Relaxed structures: Co2B

A uniaxial stress strained Co2B along [110]. Positive strain is tensile. The atoms and the rest of the lattice relaxed, so that the only stress is the imposed one.

Co2B (I4/mcm), spin-polarized, relaxed in PBEsol (our DFT code):
{"group": "I4/mcm", "cell": {"a": 4.902, "c": 4.184}, "sites": [["B", "4a", 0, 0, 0.25], ["Co", "8h", 0.1668, 0.3332, 0.5]]}

Co2B (I4/mcm), spin-polarized, relaxed in SOGGA11 (VASP):
{"group": "I4/mcm", "cell": {"a": 5.003, "c": 4.34}, "sites": [["B", "4a", 0, 0, 0.25], ["Co", "8h", 0.1696, 0.3304, 0.5]]}

Co2B (I4/mcm), spin-polarized, relaxed in HSE12s (our DFT code) (doubtful):
{"group": "I4/mcm", "cell": {"a": 5.291, "c": 4.108}, "sites": [["B", "4a", 0, 0, 0.25], ["Co", "8h", 0.1667, 0.3333, 0]]}

Co2B (I4/mcm), -1% uniaxial strain along [110], spin-polarized, relaxed in PBEsol (our DFT code):
{"group": "Fmmm", "cell": {"a": 4.198, "b": 6.863, "c": 6.958}, "sites": [["B", "8f", 0.25, 0.25, 0.25], ["Co", "8h", 0, 0.1678, 0.5], ["Co", "8i", 0, 0, 0.1664]]}

Co2B (I4/mcm), -1% uniaxial strain along [110], spin-polarized, relaxed in SOGGA11 (VASP):
{"group": "Fmmm", "cell": {"a": 4.354, "b": 7.005, "c": 7.101}, "sites": [["B", "8f", 0.25, 0.25, 0.25], ["Co", "8h", 0, 0.1704, 0.5], ["Co", "8i", 0, 0, 0.1694]]}

Co2B (I4/mcm), -0.5% uniaxial strain along [110], spin-polarized, relaxed in PBEsol (our DFT code):
{"group": "Fmmm", "cell": {"a": 4.191, "b": 6.898, "c": 6.945}, "sites": [["B", "8f", 0.25, 0.25, 0.25], ["Co", "8h", 0, 0.1673, 0.5], ["Co", "8i", 0, 0, 0.1666]]}

Co2B (I4/mcm), -0.5% uniaxial strain along [110], spin-polarized, relaxed in SOGGA11 (VASP):
{"group": "Fmmm", "cell": {"a": 4.347, "b": 7.04, "c": 7.088}, "sites": [["B", "8f", 0.25, 0.25, 0.25], ["Co", "8h", 0, 0.17, 0.5], ["Co", "8i", 0, 0, 0.1695]]}

Co2B (I4/mcm), -0.5% uniaxial strain along [110], spin-polarized, relaxed in HSE06 (our DFT code) (doubtful):
{"group": "Fmmm", "cell": {"a": 4.336, "b": 6.899, "c": 6.942}, "sites": [["B", "8f", 0.25, 0.25, 0.25], ["Co", "8h", 0, 0.1718, 0.5], ["Co", "8i", 0, 0, 0.1692]]}

Co2B (I4/mcm), -0.5% uniaxial strain along [110], spin-polarized, relaxed in HSE12s (our DFT code) (doubtful):
{"group": "Fmmm", "cell": {"a": 4.113, "b": 7.445, "c": 7.713}, "sites": [["B", "8f", 0.25, 0.25, 0.25], ["Co", "8h", 0, 0.1668, 0], ["Co", "8i", 0, 0, 0.3346]]}

Co2B (I4/mcm), +0.5% uniaxial strain along [110], spin-polarized, relaxed in PBEsol (our DFT code):
{"group": "Fmmm", "cell": {"a": 4.176, "b": 6.919, "c": 6.967}, "sites": [["B", "8f", 0.25, 0.25, 0.25], ["Co", "8h", 0, 0.167, 0], ["Co", "8i", 0, 0, 0.3337]]}

Co2B (I4/mcm), +0.5% uniaxial strain along [110], spin-polarized, relaxed in SOGGA11 (VASP):
{"group": "Fmmm", "cell": {"a": 4.333, "b": 7.063, "c": 7.111}, "sites": [["B", "8f", 0.25, 0.25, 0.25], ["Co", "8h", 0, 0.1697, 0], ["Co", "8i", 0, 0, 0.3308]]}

Co2B (I4/mcm), +0.5% uniaxial strain along [110], spin-polarized, relaxed in HSE06 (our DFT code) (doubtful):
{"group": "Fmmm", "cell": {"a": 4.316, "b": 6.945, "c": 6.968}, "sites": [["B", "8f", 0.25, 0.25, 0.25], ["Co", "8h", 0, 0.1718, 0], ["Co", "8i", 0, 0, 0.3314]]}

Co2B (I4/mcm), +1% uniaxial strain along [110], spin-polarized, relaxed in PBEsol (our DFT code):
{"group": "Fmmm", "cell": {"a": 4.169, "b": 6.907, "c": 7.001}, "sites": [["B", "8f", 0.25, 0.25, 0.25], ["Co", "8h", 0, 0.1672, 0], ["Co", "8i", 0, 0, 0.3343]]}

Co2B (I4/mcm), +1% uniaxial strain along [110], spin-polarized, relaxed in SOGGA11 (VASP):
{"group": "Fmmm", "cell": {"a": 4.324, "b": 7.051, "c": 7.146}, "sites": [["B", "8f", 0.25, 0.25, 0.25], ["Co", "8h", 0, 0.1698, 0], ["Co", "8i", 0, 0, 0.3313]]}

Co2B (I4/mcm), +1% uniaxial strain along [110], spin-polarized, relaxed in HSE06 (our DFT code) (doubtful):
{"group": "Fmmm", "cell": {"a": 4.305, "b": 6.942, "c": 7.003}, "sites": [["B", "8f", 0.25, 0.25, 0.25], ["Co", "8h", 0, 0.1717, 0], ["Co", "8i", 0, 0, 0.3317]]}

Co2B (I4/mcm), +1% uniaxial strain along [110], spin-polarized, relaxed in HSE12s (our DFT code) (doubtful):
{"group": "Fmmm", "cell": {"a": 4.145, "b": 7.419, "c": 7.557}, "sites": [["B", "8f", 0.25, 0.25, 0.25], ["Co", "8h", 0, 0.1669, 0.5], ["Co", "8i", 0, 0, 0.1662]]}

Co2B (I4/mcm), +1% uniaxial strain along [110], other dimensions held, spin-polarized, relaxed in PBEsol (our DFT code):
{"group": "Fmmm", "cell": {"a": 4.184, "b": 6.932, "c": 7.001}, "sites": [["B", "8f", 0.25, 0.25, 0.25], ["Co", "8h", 0, 0.1672, 0], ["Co", "8i", 0, 0, 0.3338]]}

Co2B (I4/mcm), +1% uniaxial strain along [110], other dimensions held, spin-polarized, relaxed in SOGGA11 (VASP):
{"group": "Fmmm", "cell": {"a": 4.34, "b": 7.075, "c": 7.146}, "sites": [["B", "8f", 0.25, 0.25, 0.25], ["Co", "8h", 0, 0.17, 0], ["Co", "8i", 0, 0, 0.3308]]}

Co2B (I4/mcm), +1% uniaxial strain along [110], other dimensions held, spin-polarized, relaxed in HSE06 (our DFT code) (doubtful):
{"group": "Fmmm", "cell": {"a": 4.331, "b": 6.933, "c": 7.003}, "sites": [["B", "8f", 0.25, 0.25, 0.25], ["Co", "8h", 0, 0.1721, 0], ["Co", "8i", 0, 0, 0.3312]]}

Co2B (I4/mcm), +1% uniaxial strain along [110], other dimensions held, spin-polarized, relaxed in HSE12s (our DFT code) (doubtful):
{"group": "Fmmm", "cell": {"a": 4.108, "b": 7.482, "c": 7.557}, "sites": [["B", "8f", 0.25, 0.25, 0.25], ["Co", "8h", 0, 0.1662, 0.5], ["Co", "8i", 0, 0, 0.1658]]}
